Relaxed structures: W

Films of W with (110) faces were cut to different thicknesses. Each has the bulk's composition, and bare surfaces. The in-plane lattice was held at the bulk's, and all atoms relaxed.

The (110) surface of W (Im-3m), 6.7 Å film, relaxed in PBEsol (VASP):
3
Lattice="2.7341 0 0 -0.9114 2.5777 0 0 0 17.4647" pbc="T T F"
W 0.911 1.289 6.569
W 0 0 8.732
W 0.911 1.289 10.896

The (110) surface of W (Im-3m), 6.7 Å film, relaxed in rev-vdW-DF2 (CP2K):
3
Lattice="2.7443 0 0 -0.9148 2.5874 0 0 0 17.4647" pbc="T T F"
W 0.915 1.294 6.558
W 0 0 8.732
W 0.915 1.294 10.907

The (110) surface of W (Im-3m), 8.9 Å film, relaxed in PBEsol (VASP):
4
Lattice="2.7341 0 0 -0.9114 2.5777 0 0 0 19.6971" pbc="T T F"
W 0.911 1.289 6.571
W 0 0 8.727
W 0.911 1.289 10.97
W 0 0 13.126

The (110) surface of W (Im-3m), 8.9 Å film, relaxed in rev-vdW-DF2 (CP2K):
4
Lattice="2.7443 0 0 -0.9148 2.5874 0 0 0 19.6971" pbc="T T F"
W 0.915 1.294 6.555
W 0 0 8.722
W 0.915 1.294 10.975
W 0 0 13.142

The (110) surface of W (Im-3m), 11.2 Å film, relaxed in PBEsol (VASP):
5
Lattice="2.7341 0 0 -0.9114 2.5777 0 0 0 21.9294" pbc="T T F"
W 0.911 1.289 6.573
W 0 0 8.727
W 0.911 1.289 10.965
W 0 0 13.202
W 0.911 1.289 15.356

The (110) surface of W (Im-3m), 11.2 Å film, relaxed in rev-vdW-DF2 (CP2K):
5
Lattice="2.7443 0 0 -0.9148 2.5874 0 0 0 21.9294" pbc="T T F"
W 0.915 1.294 6.554
W 0 0 8.719
W 0.915 1.294 10.965
W 0 0 13.211
W 0.915 1.294 15.375

The (110) surface of W (Im-3m), 13.4 Å film, relaxed in PBEsol (VASP):
6
Lattice="2.7341 0 0 -0.9114 2.5777 0 0 0 24.1618" pbc="T T F"
W 0.911 1.289 6.577
W 0 0 8.725
W 0.911 1.289 10.965
W 0 0 13.196
W 0.911 1.289 15.437
W 0 0 17.584

The (110) surface of W (Im-3m), 13.4 Å film, relaxed in rev-vdW-DF2 (CP2K):
6
Lattice="2.7443 0 0 -0.9148 2.5874 0 0 0 24.1618" pbc="T T F"
W 0.915 1.294 6.553
W 0 0 8.712
W 0.915 1.294 10.961
W 0 0 13.2
W 0.915 1.294 15.45
W 0 0 17.609
